Relaxed structures from a DFT study of S on O's site in Ga2O3 (R-3c)

They can include metastable forms and reference structures, such as a clean host or a free molecule. Learned potentials proposed many of the starting structures, and made any amorphous part.

A periodic cell (Ga32O47S, charge +5, net moment 1 μB), relaxed in DD-RSH-CAM:
80
Lattice="-4.9855 -8.6352 0 -9.971 0 0 -4.9855 -2.8784 -8.9624" pbc="T T T"
Ga -14.908 -8.6 -8.698
Ga -9.907 -8.549 -8.667
Ga -12.407 -4.351 -8.66
Ga -7.515 -4.273 -8.674
Ga -4.946 -2.839 -8.56
O -13.972 -10.071 -7.891
O -8.934 -10.02 -7.91
O -16.665 -8.653 -7.931
O -11.653 -8.743 -7.897
O -14.143 -7.034 -7.888
O -6.468 -5.683 -7.902
O -14.158 -4.42 -7.907
O -11.719 -2.728 -7.851
O -6.706 -2.714 -7.923
O -9.181 -7.027 -7.805
O -11.448 -5.741 -7.8
O -9.194 -4.419 -7.805
Ga -12.412 -7.208 -7.032
Ga -7.433 -7.079 -7.035
Ga -9.984 -2.866 -7.023
Ga -12.542 -10.075 -6.566
Ga -17.322 -9.862 -6.647
Ga -14.869 -5.781 -6.564
Ga -9.951 -5.749 -6.306
O -15.723 -10.176 -5.68
O -13.18 -8.496 -5.671
O -15.911 -7.133 -5.676
S -4.938 -2.85 -5.75
O -10.785 -10.266 -5.561
O -8.229 -8.541 -5.629
O -10.922 -7.221 -5.564
O -8.192 -5.852 -5.571
O -13.208 -5.818 -5.617
O -10.743 -4.175 -5.565
O -5.761 -4.106 -5.621
O -8.441 -2.859 -5.621
Ga -14.936 -8.601 -4.938
Ga -9.884 -8.58 -4.674
Ga -7.549 -4.267 -4.672
Ga -12.347 -4.478 -4.6
Ga -12.415 -7.264 -4.209
Ga -7.43 -7.137 -4.21
Ga -9.984 -2.85 -4.22
O -6.468 -8.607 -3.447
O -14.168 -7.312 -3.441
O -9.159 -7.314 -3.354
O -8.987 -4.277 -3.353
O -11.715 -2.976 -3.39
O -9.195 -1.289 -3.44
O -11.459 -8.662 -3.336
O -11.682 -5.685 -3.314
O -6.669 -5.603 -3.344
O -3.948 -4.315 -3.348
O -6.712 -3 -3.307
O -4.191 -1.292 -3.338
Ga -4.95 -2.871 -2.72
Ga -4.919 -5.788 -2.583
Ga -7.517 -1.437 -2.565
Ga -2.439 -1.361 -2.582
Ga -9.924 -5.746 -2.548
Ga -14.932 -8.618 -2.233
Ga -9.932 -8.586 -1.912
Ga -12.411 -4.318 -1.881
Ga -7.478 -4.302 -1.914
O -10.686 -4.423 -1.153
O -5.658 -4.313 -1.218
O -3.34 -2.746 -1.218
O -5.865 -1.507 -1.195
O -8.187 -8.772 -1.146
O -13.314 -8.722 -1.063
O -5.659 -7.175 -1.057
O -10.688 -7.047 -1.127
O -13.452 -5.732 -1.145
O -8.433 -5.736 -1.139
O -8.189 -2.701 -1.131
O -10.843 -1.322 -1.078
Ga -7.479 -7.168 -0.361
Ga -12.413 -7.145 -0.403
Ga -9.93 -2.884 -0.365
Ga -4.958 -2.848 -0.061

A periodic cell (Ga32O47S, charge +4), relaxed in DD-RSH-CAM:
80
Lattice="-4.9855 -8.6352 0 -9.971 0 0 -4.9855 -2.8784 -8.9624" pbc="T T T"
Ga -14.944 -8.623 -8.694
Ga -7.472 -4.315 -8.692
Ga -9.983 -8.642 -8.61
Ga -12.468 -4.33 -8.634
O -13.987 -10.048 -7.851
O -16.697 -8.715 -7.923
O -14.228 -7.055 -7.882
O -9.148 -7.079 -7.911
O -6.468 -5.71 -7.854
O -9.196 -4.448 -7.948
O -6.79 -2.723 -7.869
O -8.979 -10.101 -7.781
O -11.707 -8.746 -7.813
O -11.48 -5.756 -7.828
O -11.733 -2.741 -7.796
O -14.164 -4.392 -7.743
Ga -12.514 -7.209 -7.069
Ga -9.941 -2.883 -7.108
Ga -5.112 -2.863 -7.138
Ga -7.397 -7.157 -7.032
Ga -17.347 -9.903 -6.584
Ga -9.77 -5.792 -6.636
Ga -12.477 -10.039 -6.435
Ga -14.962 -5.717 -6.429
O -8.146 -5.89 -5.657
O -10.437 -4.221 -5.698
O -15.733 -10.233 -5.625
O -10.673 -10.129 -5.628
O -13.244 -8.555 -5.556
O -8.221 -8.497 -5.633
O -15.922 -7.191 -5.625
O -10.928 -7.021 -5.588
O -13.279 -6.076 -5.627
O -5.67 -4.068 -5.594
O -8.386 -2.866 -5.63
Ga -11.797 -5.196 -5.08
Ga -15.026 -8.653 -4.788
Ga -9.943 -8.509 -4.785
Ga -7.464 -4.34 -4.804
S -12.887 -3.336 -4.49
Ga -9.804 -2.846 -4.291
Ga -7.474 -7.173 -4.212
Ga -12.625 -7.404 -4.084
Ga -5.323 -2.619 -4.144
O -3.982 -3.935 -3.505
O -11.8 -2.845 -3.464
O -6.538 -8.605 -3.358
O -9.219 -7.296 -3.395
O -6.723 -5.591 -3.392
O -9.032 -4.321 -3.382
O -9.271 -1.296 -3.358
O -4.285 -1.238 -3.362
O -11.518 -8.676 -3.347
O -14.3 -7.322 -3.311
O -11.763 -5.703 -3.289
O -6.881 -2.975 -3.32
Ga -9.96 -5.771 -2.526
Ga -2.578 -1.285 -2.453
Ga -5.143 -5.873 -2.407
Ga -7.574 -1.419 -2.446
Ga -15.014 -8.66 -1.938
Ga -10.035 -8.618 -1.948
Ga -7.538 -4.292 -1.94
Ga -12.47 -4.39 -1.76
O -10.733 -4.431 -1.159
O -5.755 -4.447 -1.176
O -3.256 -2.769 -1.185
O -13.276 -8.766 -1.106
O -8.294 -8.742 -1.119
O -10.755 -7.065 -1.121
O -5.781 -7.093 -1.054
O -13.516 -5.79 -1.145
O -8.478 -5.75 -1.136
O -8.274 -2.734 -1.083
O -10.991 -1.443 -1.118
O -6.011 -1.427 -1.116
Ga -5.005 -2.864 -0.393
Ga -12.481 -7.233 -0.347
Ga -7.532 -7.186 -0.291
Ga -9.987 -2.883 -0.288

A periodic cell (Ga32O47S, charge +3, net moment 1 μB), relaxed in DD-RSH-CAM:
80
Lattice="-4.9855 -8.6352 0 -9.971 0 0 -4.9855 -2.8784 -8.9624" pbc="T T T"
Ga -14.948 -8.635 -8.705
Ga -9.973 -8.638 -8.653
Ga -7.478 -4.318 -8.685
Ga -12.479 -4.326 -8.64
O -13.973 -10.054 -7.866
O -16.685 -8.713 -7.906
O -14.227 -7.059 -7.904
O -9.161 -7.075 -7.887
O -6.463 -5.716 -7.863
O -9.197 -4.46 -7.916
O -6.774 -2.735 -7.865
O -8.973 -10.095 -7.779
O -11.693 -8.773 -7.816
O -11.495 -5.749 -7.801
O -11.708 -2.738 -7.81
O -14.153 -4.372 -7.711
Ga -12.499 -7.231 -7.071
Ga -9.921 -2.887 -7.109
Ga -5.106 -2.849 -7.103
Ga -7.412 -7.157 -7.031
Ga -17.328 -9.915 -6.571
Ga -9.82 -5.829 -6.57
Ga -14.968 -5.725 -6.452
Ga -12.446 -10.062 -6.422
O -15.653 -10.204 -5.655
O -13.279 -6.084 -5.651
O -10.458 -4.245 -5.67
O -10.652 -10.217 -5.585
O -13.22 -8.563 -5.578
O -8.215 -8.504 -5.617
O -15.92 -7.189 -5.629
O -10.944 -7.116 -5.588
O -8.156 -5.898 -5.647
O -5.664 -4.125 -5.562
O -8.378 -2.885 -5.632
Ga -11.961 -5.021 -5.087
Ga -14.99 -8.624 -4.783
Ga -9.95 -8.585 -4.776
Ga -7.455 -4.348 -4.786
S -12.87 -3.032 -4.776
Ga -9.802 -2.833 -4.299
Ga -7.49 -7.18 -4.205
Ga -12.555 -7.376 -4.138
Ga -5.189 -2.794 -4.039
O -11.858 -2.757 -3.574
O -6.53 -8.599 -3.361
O -9.235 -7.299 -3.387
O -11.766 -5.663 -3.362
O -6.755 -5.605 -3.373
O -9.036 -4.303 -3.38
O -9.254 -1.298 -3.358
O -11.515 -8.677 -3.34
O -14.255 -7.331 -3.34
O -6.849 -2.989 -3.31
O -4.292 -1.25 -3.315
O -4.136 -4.205 -3.177
Ga -5.083 -5.802 -2.496
Ga -9.984 -5.749 -2.548
Ga -7.554 -1.425 -2.46
Ga -2.573 -1.272 -2.433
Ga -14.997 -8.628 -1.948
Ga -10.033 -8.61 -1.943
Ga -12.566 -4.37 -1.879
Ga -7.529 -4.296 -1.928
O -10.798 -4.416 -1.222
O -3.243 -2.73 -1.151
O -13.268 -8.768 -1.102
O -8.289 -8.723 -1.106
O -10.764 -7.051 -1.135
O -5.775 -7.065 -1.097
O -13.5 -5.801 -1.109
O -8.498 -5.739 -1.135
O -5.785 -4.443 -1.099
O -8.285 -2.733 -1.082
O -10.979 -1.427 -1.129
O -6.01 -1.427 -1.1
Ga -5 -2.861 -0.355
Ga -12.483 -7.224 -0.339
Ga -7.513 -7.169 -0.295
Ga -10.017 -2.909 -0.333

A periodic cell (Ga32O47S, charge +2), relaxed in DD-RSH-CAM:
80
Lattice="-4.9855 -8.6352 0 -9.971 0 0 -4.9855 -2.8784 -8.9624" pbc="T T T"
Ga -12.538 -4.476 -8.762
Ga -10.064 -8.582 -8.716
Ga -7.528 -4.316 -8.726
Ga -14.974 -8.657 -8.642
O -9.105 -10.03 -8.065
O -9.242 -7.04 -7.856
O -6.528 -5.716 -7.869
O -14.27 -4.5 -7.919
O -6.791 -2.744 -7.896
O -14.02 -10.108 -7.822
O -11.754 -8.772 -7.846
O -16.736 -8.731 -7.809
O -14.228 -7.089 -7.821
O -11.506 -5.799 -7.842
O -9.232 -4.444 -7.845
O -11.879 -3.072 -7.538
Ga -5.066 -2.826 -7.218
Ga -12.485 -7.213 -7.003
Ga -7.521 -7.043 -7.041
Ga -9.829 -2.934 -6.89
Ga -12.43 -10.058 -6.434
Ga -14.932 -5.759 -6.426
Ga -9.975 -5.794 -6.424
S -12.9 -2.948 -6.261
Ga -17.103 -9.545 -6.186
O -15.51 -10.152 -5.558
O -10.646 -10.244 -5.646
O -13.156 -8.52 -5.568
O -15.922 -7.212 -5.607
O -10.928 -7.221 -5.58
O -13.19 -5.928 -5.592
O -8.215 -5.85 -5.614
O -5.678 -4.159 -5.611
O -8.38 -2.866 -5.571
O -8.278 -8.335 -5.544
O -10.585 -4.237 -5.513
Ga -7.45 -4.33 -4.791
Ga -9.979 -8.664 -4.743
Ga -14.854 -8.565 -4.697
Ga -12.309 -4.491 -4.648
Ga -12.417 -7.249 -4.187
Ga -7.492 -7.161 -4.142
Ga -9.911 -2.878 -4.096
Ga -5.109 -2.912 -4.122
O -4.183 -1.388 -3.491
O -6.508 -8.645 -3.402
O -6.708 -5.603 -3.382
O -3.984 -4.291 -3.439
O -11.678 -3.026 -3.355
O -11.452 -8.672 -3.333
O -14.159 -7.327 -3.343
O -9.231 -7.332 -3.295
O -11.687 -5.693 -3.312
O -8.972 -4.336 -3.324
O -6.769 -3.005 -3.337
O -9.203 -1.296 -3.313
Ga -4.975 -5.748 -2.567
Ga -2.508 -1.434 -2.558
Ga -9.96 -5.753 -2.499
Ga -7.491 -1.434 -2.519
Ga -14.989 -8.641 -1.923
Ga -10.026 -8.594 -1.889
Ga -12.472 -4.271 -1.921
Ga -7.506 -4.345 -1.945
O -8.284 -8.778 -1.152
O -5.812 -7.061 -1.202
O -13.489 -5.684 -1.194
O -13.232 -8.784 -1.1
O -8.505 -5.779 -1.104
O -10.76 -4.471 -1.103
O -5.769 -4.436 -1.138
O -8.282 -2.791 -1.138
O -3.291 -2.736 -1.14
O -10.995 -1.446 -1.147
O -5.993 -1.442 -1.098
O -10.831 -7.108 -0.995
Ga -12.631 -7.125 -0.358
Ga -7.514 -7.212 -0.32
Ga -10.031 -2.901 -0.298
Ga -5.009 -2.876 -0.283

A periodic cell (Ga32O47S, charge +1, net moment 1 μB), relaxed in DD-RSH-CAM:
80
Lattice="-4.9855 -8.6352 0 -9.971 0 0 -4.9855 -2.8784 -8.9624" pbc="T T T"
Ga -14.931 -8.612 -8.675
Ga -9.997 -8.599 -8.689
Ga -12.473 -4.322 -8.67
Ga -7.511 -4.316 -8.709
O -13.984 -10.065 -7.85
O -9.005 -10.016 -7.923
O -16.688 -8.653 -7.893
O -9.224 -7.033 -7.855
O -14.224 -4.425 -7.851
O -9.221 -4.438 -7.852
O -6.784 -2.735 -7.885
O -11.72 -8.758 -7.846
O -14.201 -7.046 -7.828
O -11.495 -5.745 -7.828
O -6.495 -5.703 -7.85
O -11.699 -2.745 -7.835
Ga -5.086 -2.81 -7.164
Ga -12.465 -7.196 -7.008
Ga -7.49 -7.068 -7.025
Ga -9.944 -2.889 -7.005
Ga -17.231 -9.756 -6.511
Ga -12.491 -10.063 -6.429
Ga -9.971 -5.777 -6.44
Ga -14.94 -5.733 -6.404
S -13.22 -2.905 -5.741
O -15.612 -10.153 -5.625
O -10.742 -10.227 -5.621
O -13.208 -8.517 -5.586
O -8.228 -8.421 -5.621
O -15.93 -7.181 -5.606
O -10.941 -7.217 -5.594
O -13.202 -5.948 -5.572
O -8.24 -5.88 -5.608
O -10.649 -4.234 -5.556
O -5.772 -4.185 -5.575
O -8.453 -2.88 -5.598
Ga -9.958 -8.668 -4.798
Ga -14.934 -8.605 -4.752
Ga -7.515 -4.34 -4.778
Ga -12.283 -4.566 -4.618
Ga -12.457 -7.303 -4.18
Ga -7.477 -7.196 -4.183
Ga -9.941 -2.875 -4.169
Ga -5.124 -2.952 -4.089
O -11.462 -8.692 -3.352
O -6.505 -8.655 -3.384
O -9.215 -7.358 -3.353
O -6.729 -5.633 -3.355
O -4.211 -1.388 -3.443
O -14.194 -7.348 -3.349
O -11.695 -5.738 -3.296
O -8.992 -4.341 -3.346
O -4.005 -4.342 -3.345
O -11.661 -3.057 -3.314
O -6.793 -3.021 -3.324
O -9.217 -1.311 -3.344
Ga -2.489 -1.463 -2.556
Ga -9.945 -5.784 -2.511
Ga -4.992 -5.776 -2.533
Ga -7.506 -1.443 -2.5
Ga -14.979 -8.644 -1.951
Ga -9.988 -8.632 -1.941
Ga -12.467 -4.305 -1.878
Ga -7.495 -4.324 -1.934
O -8.252 -8.778 -1.156
O -13.234 -8.778 -1.119
O -10.743 -7.078 -1.097
O -5.765 -7.073 -1.141
O -8.47 -5.764 -1.118
O -13.457 -5.744 -1.136
O -10.721 -4.451 -1.11
O -5.756 -4.442 -1.119
O -8.245 -2.753 -1.1
O -3.268 -2.742 -1.122
O -10.968 -1.438 -1.125
O -5.971 -1.444 -1.126
Ga -12.504 -7.195 -0.341
Ga -7.495 -7.203 -0.314
Ga -9.982 -2.871 -0.29
Ga -5.006 -2.87 -0.287

A periodic cell (Ga32O47S), relaxed in DD-RSH-CAM:
80
Lattice="-4.9855 -8.6352 0 -9.971 0 0 -4.9855 -2.8784 -8.9624" pbc="T T T"
Ga -14.934 -8.618 -8.68
Ga -9.98 -8.608 -8.682
Ga -12.466 -4.303 -8.656
Ga -7.496 -4.313 -8.698
O -13.971 -10.061 -7.85
O -8.996 -10.027 -7.923
O -11.713 -8.753 -7.855
O -16.68 -8.677 -7.875
O -9.22 -7.038 -7.852
O -6.501 -5.728 -7.86
O -14.229 -4.459 -7.892
O -9.214 -4.439 -7.852
O -11.658 -2.71 -7.907
O -6.755 -2.737 -7.872
O -14.2 -7.059 -7.837
O -11.493 -5.741 -7.825
Ga -5.05 -2.841 -7.129
Ga -12.466 -7.199 -7.013
Ga -7.483 -7.105 -7.018
Ga -9.952 -2.882 -7.022
Ga -17.291 -9.852 -6.534
Ga -12.484 -10.064 -6.425
Ga -9.963 -5.777 -6.439
Ga -14.949 -5.736 -6.419
O -15.633 -10.171 -5.632
O -10.776 -10.183 -5.612
O -13.222 -8.518 -5.595
O -8.23 -8.433 -5.625
O -15.931 -7.186 -5.605
O -10.946 -7.209 -5.6
O -13.214 -5.966 -5.583
O -8.236 -5.881 -5.61
O -10.648 -4.228 -5.574
O -5.792 -4.216 -5.593
S -13.347 -2.879 -5.601
O -8.455 -2.88 -5.602
Ga -9.963 -8.658 -4.788
Ga -14.949 -8.619 -4.767
Ga -7.498 -4.331 -4.782
Ga -12.305 -4.544 -4.674
Ga -12.47 -7.289 -4.187
Ga -7.481 -7.195 -4.192
Ga -9.952 -2.876 -4.183
Ga -5.05 -2.916 -4.075
O -6.508 -8.653 -3.383
O -14.204 -7.352 -3.353
O -9.213 -7.33 -3.368
O -8.986 -4.331 -3.356
O -9.216 -1.315 -3.354
O -11.487 -8.666 -3.347
O -11.696 -5.713 -3.33
O -6.73 -5.637 -3.349
O -4.011 -4.367 -3.284
O -11.656 -3.043 -3.298
O -6.754 -3.018 -3.334
O -4.259 -1.295 -3.314
Ga -9.949 -5.774 -2.524
Ga -4.995 -5.785 -2.523
Ga -2.495 -1.455 -2.549
Ga -7.497 -1.446 -2.507
Ga -14.974 -8.648 -1.957
Ga -9.973 -8.643 -1.943
Ga -12.476 -4.309 -1.902
Ga -7.484 -4.324 -1.942
O -13.235 -8.78 -1.129
O -8.237 -8.761 -1.124
O -10.726 -7.065 -1.128
O -5.757 -7.075 -1.141
O -13.44 -5.758 -1.121
O -8.462 -5.758 -1.121
O -10.724 -4.454 -1.116
O -5.755 -4.445 -1.103
O -8.238 -2.759 -1.12
O -3.265 -2.741 -1.115
O -10.966 -1.436 -1.128
O -5.98 -1.445 -1.114
Ga -12.477 -7.207 -0.344
Ga -7.484 -7.194 -0.302
Ga -9.973 -2.873 -0.301
Ga -5.003 -2.868 -0.287

A periodic cell (Ga32O47S, charge +5, atomic moments summing to 0.8 μB), relaxed in r2SCAN:
80
Lattice="-4.9855 -8.6352 0 -9.971 0 0 -4.9855 -2.8784 -8.9624" pbc="T T T"
Ga -12.487 -4.299 -8.947
Ga -14.951 -8.618 -8.643
Ga -10.027 -8.642 -8.617
Ga -7.519 -4.259 -8.64
O -13.999 -10.052 -7.86
O -8.975 -10.05 -7.867
O -11.748 -8.742 -7.875
O -16.774 -8.631 -7.943
O -9.13 -7.063 -7.942
O -14.246 -7.012 -7.854
O -6.598 -5.817 -7.919
O -9.262 -4.457 -7.866
O -11.59 -5.648 -7.796
O -14.109 -4.401 -7.782
O -11.785 -2.847 -7.778
O -6.763 -2.722 -7.849
Ga -12.506 -7.21 -7.078
Ga -9.962 -2.851 -7.075
Ga -5.039 -2.822 -7.116
Ga -7.505 -7.169 -6.79
Ga -12.507 -10.042 -6.45
Ga -17.508 -9.986 -6.427
Ga -15.017 -5.794 -6.423
Ga -9.928 -5.722 -6.43
Ga -12.494 -4.285 -6.31
O -15.765 -10.191 -5.655
O -10.749 -10.106 -5.686
O -10.98 -7.127 -5.661
O -10.737 -4.168 -5.651
O -13.277 -8.478 -5.644
O -8.269 -8.472 -5.557
O -15.971 -7.181 -5.553
O -13.27 -5.859 -5.635
O -8.252 -5.865 -5.557
O -5.726 -4.175 -5.613
O -8.463 -2.876 -5.645
O -13.487 -2.827 -5.637
Ga -15.004 -8.647 -4.793
Ga -10.018 -8.537 -4.794
Ga -7.471 -4.302 -4.786
Ga -5.094 -2.695 -4.384
Ga -12.541 -7.214 -4.31
Ga -9.913 -2.882 -4.307
Ga -7.499 -7.186 -4.064
S -12.568 -4.288 -3.521
O -11.505 -8.569 -3.425
O -14.212 -7.255 -3.383
O -11.72 -5.561 -3.368
O -9.013 -4.299 -3.381
O -6.704 -2.992 -3.426
O -9.265 -1.299 -3.421
O -4.234 -1.339 -3.383
O -6.525 -8.663 -3.336
O -9.267 -7.286 -3.339
O -6.7 -5.6 -3.338
O -11.672 -3.06 -3.315
Ga -7.499 -1.407 -2.701
Ga -5.081 -5.886 -2.382
Ga -9.927 -5.704 -2.448
Ga -2.568 -1.392 -2.448
Ga -15.008 -8.683 -1.968
Ga -10.013 -8.577 -1.968
Ga -7.471 -4.293 -1.977
O -13.252 -8.752 -1.209
O -8.256 -2.728 -1.208
O -5.996 -1.411 -1.212
O -8.287 -8.753 -1.116
O -5.765 -7.115 -1.081
O -10.78 -7.042 -1.101
O -13.489 -5.752 -1.136
O -8.466 -5.715 -1.117
O -10.73 -4.429 -1.097
O -5.729 -4.41 -1.148
O -3.299 -2.731 -1.126
O -10.977 -1.458 -1.092
Ga -12.492 -4.304 -0.494
Ga -12.527 -7.229 -0.345
Ga -7.522 -7.181 -0.315
Ga -9.93 -2.866 -0.325
Ga -5.045 -2.797 -0.338

A periodic cell (Ga32O47S, charge +3, atomic moments summing to 0.8 μB), relaxed in r2SCAN:
80
Lattice="-4.9855 -8.6352 0 -9.971 0 0 -4.9855 -2.8784 -8.9624" pbc="T T T"
Ga -12.535 -4.472 -8.768
Ga -10.058 -8.601 -8.696
Ga -7.547 -4.332 -8.733
Ga -14.974 -8.645 -8.647
O -9.115 -10.15 -8.011
O -9.268 -7.053 -7.866
O -6.515 -5.713 -7.858
O -14.25 -4.49 -7.886
O -6.849 -2.76 -7.885
O -14.017 -10.085 -7.826
O -11.744 -8.785 -7.833
O -16.757 -8.742 -7.836
O -14.225 -7.08 -7.821
O -11.513 -5.787 -7.841
O -9.255 -4.454 -7.848
O -11.844 -2.987 -7.618
Ga -5.163 -2.927 -7.179
Ga -7.557 -7.036 -7.074
Ga -12.478 -7.211 -7.004
Ga -9.82 -2.916 -6.92
Ga -12.441 -10.051 -6.417
Ga -14.943 -5.797 -6.426
Ga -9.998 -5.773 -6.425
S -12.855 -2.791 -6.36
Ga -16.988 -9.422 -6.103
O -10.637 -10.269 -5.646
O -13.151 -8.5 -5.561
O -8.321 -8.316 -5.577
O -15.942 -7.27 -5.62
O -10.944 -7.2 -5.576
O -13.209 -5.898 -5.582
O -8.23 -5.838 -5.623
O -5.66 -4.166 -5.62
O -8.385 -2.873 -5.567
O -15.445 -10.163 -5.547
O -10.664 -4.197 -5.542
Ga -9.996 -8.662 -4.754
Ga -7.452 -4.327 -4.789
Ga -14.822 -8.559 -4.647
Ga -12.352 -4.475 -4.637
Ga -12.41 -7.231 -4.164
Ga -7.514 -7.153 -4.142
Ga -9.913 -2.875 -4.096
Ga -5.099 -2.902 -4.109
O -4.182 -1.373 -3.487
O -6.512 -8.643 -3.417
O -6.704 -5.609 -3.391
O -3.985 -4.292 -3.424
O -11.703 -3.014 -3.39
O -11.451 -8.674 -3.343
O -14.15 -7.312 -3.307
O -9.241 -7.333 -3.305
O -11.709 -5.676 -3.283
O -8.986 -4.347 -3.342
O -6.773 -3.015 -3.342
O -9.205 -1.29 -3.293
Ga -2.502 -1.43 -2.561
Ga -9.966 -5.763 -2.493
Ga -4.986 -5.745 -2.546
Ga -7.481 -1.437 -2.523
Ga -14.97 -8.648 -1.889
Ga -10.011 -8.61 -1.908
Ga -12.482 -4.294 -1.901
Ga -7.513 -4.346 -1.947
O -8.274 -8.786 -1.16
O -13.21 -8.785 -1.084
O -5.794 -7.073 -1.15
O -8.498 -5.772 -1.104
O -13.498 -5.715 -1.127
O -10.763 -4.474 -1.1
O -5.772 -4.451 -1.147
O -8.29 -2.791 -1.144
O -3.293 -2.746 -1.142
O -10.993 -1.451 -1.139
O -5.989 -1.447 -1.112
O -10.796 -7.107 -1.012
Ga -7.532 -7.215 -0.314
Ga -12.567 -7.149 -0.33
Ga -10.028 -2.906 -0.308
Ga -5.022 -2.888 -0.301

A periodic cell (Ga32O47S, charge +1, atomic moments summing to 0.8 μB), relaxed in r2SCAN:
80
Lattice="-4.9855 -8.6352 0 -9.971 0 0 -4.9855 -2.8784 -8.9624" pbc="T T T"
Ga -14.928 -8.611 -8.692
Ga -9.977 -8.618 -8.665
Ga -7.503 -4.313 -8.698
Ga -12.459 -4.295 -8.647
O -13.976 -10.056 -7.856
O -8.986 -10.055 -7.857
O -16.682 -8.652 -7.919
O -9.21 -7.044 -7.854
O -6.476 -5.703 -7.851
O -9.216 -4.447 -7.856
O -11.662 -2.701 -7.89
O -6.784 -2.735 -7.873
O -11.712 -8.758 -7.848
O -14.203 -7.034 -7.849
O -11.492 -5.738 -7.818
O -14.183 -4.384 -7.772
Ga -5.104 -2.815 -7.095
Ga -12.463 -7.199 -7.021
Ga -7.471 -7.1 -7.024
Ga -9.943 -2.885 -7.032
Ga -17.277 -9.838 -6.576
Ga -12.492 -10.054 -6.426
Ga -9.955 -5.785 -6.443
Ga -14.949 -5.731 -6.406
O -15.633 -10.166 -5.646
O -10.757 -10.213 -5.613
O -13.227 -8.514 -5.595
O -8.226 -8.449 -5.629
O -15.929 -7.181 -5.608
O -10.948 -7.208 -5.595
O -13.223 -5.972 -5.583
O -8.225 -5.878 -5.613
O -10.638 -4.232 -5.577
O -5.758 -4.172 -5.586
O -8.449 -2.877 -5.606
S -13.249 -2.842 -5.488
Ga -9.96 -8.657 -4.798
Ga -14.957 -8.615 -4.762
Ga -7.503 -4.328 -4.775
Ga -12.274 -4.611 -4.696
Ga -12.472 -7.309 -4.174
Ga -7.478 -7.195 -4.193
Ga -9.944 -2.867 -4.201
Ga -5.08 -2.941 -4.048
O -11.477 -8.687 -3.353
O -6.51 -8.648 -3.375
O -9.215 -7.344 -3.375
O -6.737 -5.629 -3.358
O -8.998 -4.323 -3.354
O -11.69 -3.011 -3.358
O -9.222 -1.314 -3.352
O -4.249 -1.326 -3.351
O -14.207 -7.349 -3.347
O -11.709 -5.731 -3.3
O -4.013 -4.37 -3.292
O -6.786 -3.017 -3.324
Ga -9.945 -5.778 -2.532
Ga -5.014 -5.788 -2.519
Ga -7.51 -1.44 -2.497
Ga -2.499 -1.435 -2.531
Ga -14.975 -8.642 -1.95
Ga -9.979 -8.64 -1.947
Ga -12.496 -4.321 -1.901
Ga -7.494 -4.312 -1.927
O -13.237 -8.773 -1.115
O -8.242 -8.763 -1.136
O -10.72 -7.064 -1.129
O -5.755 -7.073 -1.12
O -13.462 -5.767 -1.107
O -8.466 -5.751 -1.124
O -10.736 -4.438 -1.147
O -5.76 -4.444 -1.103
O -8.247 -2.74 -1.085
O -3.263 -2.741 -1.123
O -10.957 -1.432 -1.113
O -5.98 -1.439 -1.117
Ga -12.466 -7.204 -0.361
Ga -7.493 -7.187 -0.308
Ga -9.986 -2.88 -0.303
Ga -5.007 -2.87 -0.293
